Relaxed structures: Ga4AsSb3

One point defect at a time was put into Ga4AsSb3: Ga vacancy (site 3 of 4); As-on-Ga antisite (site 4 of 4); As-on-Sb antisite (site 1 of 3). The perfect cell has 32 atoms. Its lattice was held, and the atoms relaxed.

Ga4AsSb3 (P3m1), relaxed in PBE (VASP):
{"group": "P3m1", "cell": {"a": 4.303, "c": 14.176}, "sites": [["As", "1a", 0, 0, 0.5628], ["Ga", "1a", 0, 0, 0.2528], ["Ga", "1a", 0, 0, 0.7397], ["Ga", "1c", "2/3", "1/3", 0.5101], ["Ga", "1c", "2/3", "1/3", 0.9962], ["Sb", "1a", 0, 0, 0.0629], ["Sb", "1c", "2/3", "1/3", 0.3191], ["Sb", "1c", "2/3", "1/3", 0.8067]]}

A neutral Ga vacancy (site 3 of 4) in Ga4AsSb3 (P3m1), 32-atom cell, relaxed in PBE (VASP):
{"group": "P3m1", "cell": {"a": 8.607, "c": 14.176}, "sites": [["As", "1a", 0, 0, 0.4386], ["As", "3d", 0.5003, 0.0007, 0.4394], ["Ga", "1a", 0, 0, 0.2632], ["Ga", "1b", "1/3", "2/3", 0.4926], ["Ga", "1b", "1/3", "2/3", 0.9996], ["Ga", "3d", 0.0003, 0.5002, 0.2624], ["Ga", "3d", 0.318, 0.159, 0.0011], ["Ga", "3d", 0.3327, 0.1664, 0.4963], ["Ga", "3d", 0.5044, 0.0089, 0.7434], ["Sb", "1a", 0, 0, 0.9118], ["Sb", "1b", "1/3", "2/3", 0.1907], ["Sb", "1b", "1/3", "2/3", 0.6841], ["Sb", "3d", 0.2976, 0.1488, 0.6871], ["Sb", "3d", 0.3321, 0.166, 0.1918], ["Sb", "3d", 0.502, 0.0039, 0.9356]]}

A neutral As-on-Ga antisite (site 4 of 4) in Ga4AsSb3 (P3m1), 32-atom cell, relaxed in PBE (VASP):
{"group": "P3m1", "cell": {"a": 8.607, "c": 14.176}, "sites": [["As", "1a", 0, 0, 0.4371], ["As", "1b", "1/3", "2/3", 0.4842], ["As", "3d", 0.5084, 0.0168, 0.4372], ["Ga", "1a", 0, 0, 0.2601], ["Ga", "1a", 0, 0, 0.7485], ["Ga", "1b", "1/3", "2/3", 0.0068], ["Ga", "3d", 0.3338, 0.1669, 0.0031], ["Ga", "3d", 0.3338, 0.1669, 0.4905], ["Ga", "3d", 0.5008, 0.0016, 0.7465], ["Ga", "3d", 0.5017, 0.0033, 0.261], ["Sb", "1a", 0, 0, 0.9376], ["Sb", "1b", "1/3", "2/3", 0.1975], ["Sb", "1b", "1/3", "2/3", 0.6801], ["Sb", "3d", 0.0018, 0.5009, 0.9371], ["Sb", "3d", 0.332, 0.166, 0.6808], ["Sb", "3d", 0.333, 0.1665, 0.1929]]}

A neutral As-on-Sb antisite (site 1 of 3) in Ga4AsSb3 (P3m1), 32-atom cell, relaxed in PBE (VASP):
{"group": "P3m1", "cell": {"a": 8.607, "c": 14.176}, "sites": [["As", "1a", 0, 0, 0.1952], ["As", "1c", "2/3", "1/3", 0.4372], ["As", "3d", 0.1655, 0.331, 0.4348], ["Ga", "1a", 0, 0, 0.0151], ["Ga", "1a", 0, 0, 0.4901], ["Ga", "1c", "2/3", "1/3", 0.26], ["Ga", "1c", "2/3", "1/3", 0.7454], ["Ga", "3d", 0.0008, 0.5004, 0.4886], ["Ga", "3d", 0.1605, 0.321, 0.2568], ["Ga", "3d", 0.1659, 0.3319, 0.7491], ["Ga", "3d", 0.5004, 0.0008, 0.0035], ["Sb", "1a", 0, 0, 0.681], ["Sb", "1c", "2/3", "1/3", 0.9355], ["Sb", "3d", 0.0017, 0.5009, 0.6809], ["Sb", "3d", 0.165, 0.3301, 0.94], ["Sb", "3d", 0.5003, 0.0006, 0.1929]]}
